Monoclinic SrMg5Te2Se4 from first principles

SrMg5Te2Se4 was derived from SrCa5Te6 (C2/m) by replacing Ca by Mg, then replacing 66.7% of the Te by Se in an ordered pattern.

Structure relaxed by HSE06 in the program VASP. Also run on that structure: G0W0@HSE06 (VASP).

Computing times, on virtual CPUs of a shared Intel Xeon server
Method | k-points | One run
HSE06 (VASP) | 3×3×3 | not given
r2SCAN (VASP) | 4×4×4 | not given
GLLB-SC (GPAW) | 4×4×4 | 3.8 min on 2 CPUs
TASK (GPAW) | 4×4×4 | 4.7 min on 8 CPUs
M11 (VASP) | 3×3×2 | not given
G0W0@HSE06 (VASP) | 2×2×2 | not given
evGW0@r2SCAN (VASP) | 2×2×2 | not given
G0W0+BSE (VASP) | 5×5×5 | not given
One run is the wall time to compute the 12-atom cell from scratch, at fixed geometry with those k-points, plus any analysis of its bands, orbitals and charges, which differs between methods. Semilocal runs correct the energies, forces and stresses of HSE06 (VASP) for a coarse k-mesh, and a single run's time leaves them out. The time of a method with +BSE in its name includes its semilocal bands and screening, but not the run whose gap it borrows.

The G0W0@HSE06 gap is rough, as its basis and k-mesh aren't fully converged. Spin-orbit coupling is left out of the properties listed below, though the crystal holds Te. The HSE06 k-mesh is coarse, which can put its gap about 0.05 eV off.

Property | Method and value
Band gap (eV) | HSE06 gives 2.14, G0W0@HSE06 gives 2.64
Formation energy (eV/atom) | HSE06 gives −1.344
Volume per atom (Å³) | HSE06 gives 23.96

In HSE06 the gap is indirect; the valence edge is mainly Te p and Se p. The self-consistent evGW0@r2SCAN in the program VASP gives a band gap of 2.69 eV. M11 typically makes a semiconductor's gap 4.2 eV too wide. The hybrid M11 in the program VASP disagrees on the band gap, giving 7.06 eV. TASK in the program GPAW disagrees on the band gap, giving 3.44 eV. Excitons were added by the Bethe-Salpeter equation (G0W0+BSE, in VASP), on r2SCAN bands moved rigidly to the gap of G0W0@HSE06. The equation's k-mesh and limited bands can put its refractive index 5% off, or 10% near the absorption edge. Too narrow a borrowed gap puts the excitons too low by as much, and an index too high. In G0W0+BSE, the mean refractive index at 589 nm is 2.75.

At 0 K, the machine-learned potential PET-OMAD-S+D3(BJ) finds no imaginary vibration at the zone centre. Its HSE06 energy of mixing from SrMg5Te6 and SrMg5Se6 in the C2/m structure is +26 meV/atom.

data_SrMg5Te2Se4
_symmetry_space_group_name_H-M 'C2'
_symmetry_Int_Tables_number 5
_cell_length_a 7.052
_cell_length_b 12.263
_cell_length_c 7.039
_cell_angle_alpha 90
_cell_angle_beta 109.16
_cell_angle_gamma 90
loop_
_atom_site_label
_atom_site_fract_x
_atom_site_fract_y
_atom_site_fract_z
Mg1 0 0.4817 0.5
Mg2 0 0.3427 0
Mg3 0 0.6648 0
Mg4 0 0.1679 0.5
Mg5 0 0.8504 0.5
Sr1 0 0.9887 0
Se1 0.2631 0.0007 0.7332
Se2 0.2313 0.3228 0.7396
Te1 0.2665 0.1784 0.259